Crystal record: Li3Ti3Ir3SnSi2 (Imm2)

This crystal was modelled from LiHfIrSn (F-43m) by replacing Hf by Ti, then replacing 66.7% of the Sn by Si in an ordered pattern.

The DFT code relaxed the cell in r2SCAN, with the DFT code's soft PAW datasets, plane waves to 500 eV, Gaussian smearing of 0.02 eV. That geometry also served for the hybrid HSE06. A copy was also relaxed with PBEsol.

Computing times, on virtual CPUs of a shared AMD EPYC server
Method | k-points | One run
r2SCAN | 5×5×5 | 72 s on 1 CPU
PBEsol | 5×5×5 | 42 s on 1 CPU
r2SCAN+D3(BJ)-ATM | 5×5×5 | 36 s on 1 CPU
HSE06 | 3×3×3 | 55 s on 1 CPU
DSH | 3×3×3 | 68 s on 1 CPU
PBEsol+DMFT (w2dynamics) | 8×8×8 | not given
One run is the wall time to compute the 12-atom cell from scratch, at fixed geometry with those k-points, plus any analysis of its bands, orbitals and charges, which differs between methods. One run of DSH leaves out the run for its permittivity. DMFT's k-points and times are for primitive cells, which can have fewer atoms, and one run covers its bands and all the iterations of its loop.

Spin-orbit coupling is left out of the properties listed below, though the crystal holds Ir. A static permittivity above about 25 can be sensitive to the pseudopotential for Ti. Programs then differ by 10 to 40%, and two that agree can share an error.

The crystal is orthorhombic (Imm2). Its primitive cell in POSCAR format:
Li3Ti3Ir3SnSi2
1.0
-3.0237 0 -3.0237
0 -6.0927 0
-6.0548 -3.0464 3.0311
Li Si Sn Ti Ir
3 2 1 3 3
Direct
0.9963 0.9883 0.0074
0.337 0.329 0.326
0.6667 0.6837 0.6667
0.4992 0.7496 0.0016
0.8341 0.0845 0.3317
0.1667 0.4171 0.6667
0.4988 0.2506 0.0024
0.8345 0.5863 0.3309
0.1667 0.914 0.6667
0.9927 0.5025 0.0146
0.3406 0.8505 0.3188
0.6667 0.1439 0.6667

At 0 K, r2SCAN finds no imaginary vibration at the zone centre. Its r2SCAN energy of mixing from LiTiIrSn and LiTiIrSi in the F-43m structure is +13 meV/atom.

Band gap (eV): r2SCAN gives 1.25, HSE06 gives 1.83, PBEsol gives 0.99
Formation energy (eV/atom): r2SCAN gives −0.854, PBEsol gives −0.807
Volume per atom (Å³): r2SCAN gives 13.95, PBEsol gives 13.75
Mean static permittivity: r2SCAN gives 29.6

In r2SCAN the gap is indirect; the valence edge is mainly Ti d and Ir d; the conduction edge is mainly Ti d. Dynamical mean-field theory (PBEsol+DMFT in w2dynamics; U = 3.7 eV and J = 0.57 eV on Ti d) describes the paramagnet at 600 K. Such results depend on U and J, and a gap is typically 0.6 eV off. The paramagnet is an insulator, whose states are 50% Ti d just below the gap and 80% just above. It has a gap of about 1.0 eV and no large unscreened d moment.